Computed properties of Mg2Sn2Pb2TeS5 (C2)

Mg2Sn2Pb2TeS5 was modelled from CaPb2Te3 (Immm) by replacing 50% of the Pb by Sn in an ordered pattern, then replacing Ca by Mg, then replacing 83.3% of the Te by S in an ordered pattern.

How was it computed?
Our DFT code relaxed the cell in r2SCAN, with our DFT code's soft PAW datasets, plane waves to 500 eV, Gaussian smearing of 0.02 eV. That geometry also served for the hybrid HSE06 (VASP).

Computing times, on virtual CPUs of a shared AMD EPYC server
Method | k-points | One run
r2SCAN (our DFT code) | 4×4×3 | 61 s on 1 CPU
r2SCAN+rVV10 (our DFT code) | 4×4×3 | 43 s on 1 CPU
mBEEF (VASP) | 4×4×3 | not given
PBEsol0 (VASP) | 2×2×2 | not given
HSE06 (VASP) | 2×2×2 | not given
One run is the wall time to compute the 12-atom cell from scratch, at fixed geometry with those k-points, plus any analysis of its bands, orbitals and charges, which differs between methods.

A machine-learned potential finds that this structure, once disturbed, distorts and gains at least 16 meV per atom. Spin-orbit coupling is left out of the properties listed below, though the crystal holds Pb and Te. The formation energy's elemental references include the S8 molecule.

What does the calculation predict?
Method | Band gap (eV) | Formation energy (eV/atom) | Volume per atom (Å³) | Harmonic-mean electron mass (m_e)
r2SCAN | 0.86 | −0.791 | 24.80 | 0.243
HSE06 | 1.08 | n/a | n/a | n/a

In r2SCAN the gap is indirect; the valence edge is mainly S p and Sn s; the conduction edge is mainly Pb p and Sn p. The hybrid PBEsol0 in the program VASP disagrees on the band gap, giving 1.68 eV. PBEsol in our DFT code disagrees on the band gap, giving 0.31 eV.

What is known of its stability?
At 0 K, r2SCAN finds it unstable, with imaginary vibration at the zone centre (down to 93i cm⁻¹).

Where are the atoms?
The crystal is monoclinic (C2). Its primitive cell in fractional coordinates:
a, b, c = 7.341, 7.341, 7.054 Å; α, β, γ = 99.68°, 80.32°, 56.83°
Mg 0.0127 0.0076 0.9714
Mg 0.5076 0.5127 0.5286
S 0.7242 0.2242 0.75
S 0.4 0.9 0.75
S 0.8687 0.3687 0.25
S 0.1223 0.6223 0.75
S 0.5809 0.0809 0.25
Te 0.2525 0.7525 0.25
Sn 0.3417 0.3244 0.9876
Sn 0.8244 0.8417 0.5124
Pb 0.1674 0.1977 0.4969
Pb 0.6977 0.6674 0.0031